Relaxed structures: Rb2AgTlF6

In Rb2AgTlF6, every Ag atom was replaced by Cu or Au. Each began in the structure of Rb2AgTlF6, and the atoms and the lattice relaxed within its symmetry.

Rb2AgTlF6 (Fm-3m), unstable to distortion according to a learned potential, relaxed in r2SCAN (VASP):
{"group": "Fm-3m", "cell": {"a": 9.034}, "sites": [["Ag", "4b", 0, 0, 0.5], ["F", "24e", 0, 0, 0.2412], ["Rb", "8c", 0.25, 0.25, 0.25], ["Tl", "4a", 0, 0, 0]]}

Rb2AgTlF6 (Fm-3m), unstable to distortion according to a learned potential, relaxed in PBEsol (Quantum ESPRESSO):
{"group": "Fm-3m", "cell": {"a": 9.014}, "sites": [["Ag", "4b", 0, 0, 0.5], ["F", "24e", 0, 0, 0.2427], ["Rb", "8c", 0.25, 0.25, 0.25], ["Tl", "4a", 0, 0, 0]]}

Rb2CuTlF6 (Fm-3m), spin-polarized, unstable to distortion according to a learned potential, relaxed in PBEsol (Quantum ESPRESSO):
{"group": "Fm-3m", "cell": {"a": 8.673}, "sites": [["Cu", "4b", 0, 0, 0.5], ["F", "24e", 0, 0, 0.268], ["Rb", "8c", 0.25, 0.25, 0.25], ["Tl", "4a", 0, 0, 0]]}

Rb2AuTlF6 (Fm-3m), unstable to distortion according to a learned potential, relaxed in r2SCAN (VASP) (doubtful):
{"group": "Fm-3m", "cell": {"a": 9.1}, "sites": [["Au", "4b", 0, 0, 0.5], ["F", "24e", 0, 0, 0.2425], ["Rb", "8c", 0.25, 0.25, 0.25], ["Tl", "4a", 0, 0, 0]]}

Rb2AuTlF6 (Fm-3m), unstable to distortion according to a learned potential, relaxed in PBEsol (Quantum ESPRESSO):
{"group": "Fm-3m", "cell": {"a": 9.066}, "sites": [["Au", "4b", 0, 0, 0.5], ["F", "24e", 0, 0, 0.2475], ["Rb", "8c", 0.25, 0.25, 0.25], ["Tl", "4a", 0, 0, 0]]}

Rb2AuTlF6 (Fm-3m), held on the lattice of Rb2AgTlF6, relaxed in r2SCAN (VASP) (doubtful):
{"group": "Fm-3m", "cell": {"a": 9.034}, "sites": [["Au", "4b", 0, 0, 0.5], ["F", "24e", 0, 0, 0.2434], ["Rb", "8c", 0.25, 0.25, 0.25], ["Tl", "4a", 0, 0, 0]]}

Rb2AuTlF6 (Fm-3m), held on the lattice of Rb2AgTlF6, relaxed in PBEsol (Quantum ESPRESSO):
{"group": "Fm-3m", "cell": {"a": 9.014}, "sites": [["Au", "4b", 0, 0, 0.5], ["F", "24e", 0, 0, 0.2478], ["Rb", "8c", 0.25, 0.25, 0.25], ["Tl", "4a", 0, 0, 0]]}
